Crystal record: LaTeF (P63mc)

LaTeF was modelled from BiTeCl (P63mc) by replacing Cl by F, then replacing Bi by La.

Method
Structure relaxed by r2SCAN in our DFT code. Also run on that structure: the hybrid HSE06@PBE (GPAW). Relaxed separately: PBEsol (our DFT code) and the machine-learned potential PET-MAD-S 1.6.

Computing times, on virtual CPUs of a shared Intel Xeon (Granite Rapids) server
Method | k-points | One run
r2SCAN (our DFT code) | 7×7×2 | 72 s on 1 CPU
r2SCAN (VASP) | 7×7×2 | not given
PBEsol (our DFT code) | 7×7×2 | 30 s on 1 CPU
rSCAN (VASP) | 7×7×2 | not given
HSE06@PBE (GPAW) | 4×4×1 | not given
PET-MAD-S 1.6 | n/a | under 1 s on 1 CPU
One run is the wall time to compute the 6-atom cell from scratch, at fixed geometry with those k-points, plus any analysis of its bands, orbitals and charges, which differs between methods.

Spin-orbit coupling is left out of the properties listed below, though the crystal holds Te.

Structure
data_LaTeF
_symmetry_space_group_name_H-M 'P63mc'
_symmetry_Int_Tables_number 186
_cell_length_a 4.331
_cell_length_b 4.331
_cell_length_c 10.423
_cell_angle_alpha 90
_cell_angle_beta 90
_cell_angle_gamma 120
loop_
_atom_site_label
_atom_site_fract_x
_atom_site_fract_y
_atom_site_fract_z
F1 0 0 0.4531
Te1 0.3333 0.6667 0.219
La1 0.6667 0.3333 0.4098

La has 3 F at 2.54 and 4 Te at 3.19 to 3.22 Å.

Stability
At 0 K, PBEsol finds no imaginary vibration at the zone centre.

Properties
Property | Method and value
Band gap (eV) | r2SCAN gives 1.86, HSE06@PBE gives 2.59, PBEsol gives 1.45
Formation energy (eV/atom) | r2SCAN gives −2.871, PBEsol gives −2.544, PET-MAD-S 1.6 gives −2.917
Volume per atom (Å³) | r2SCAN gives 28.22, PBEsol gives 27.11, PET-MAD-S 1.6 gives 28.19
Mean static permittivity | PBEsol gives 15.2
Bulk modulus (GPa) | PBEsol gives 54, PET-MAD-S 1.6 gives 51
Harmonic-mean hole mass (m_e) | r2SCAN gives 0.92, PBEsol gives 0.88
Mean electronic permittivity | PBEsol gives 6.55
Shear modulus (GPa) | PBEsol gives 11, PET-MAD-S 1.6 gives 20

In r2SCAN the gap is nearly direct; the valence edge is mainly Te p.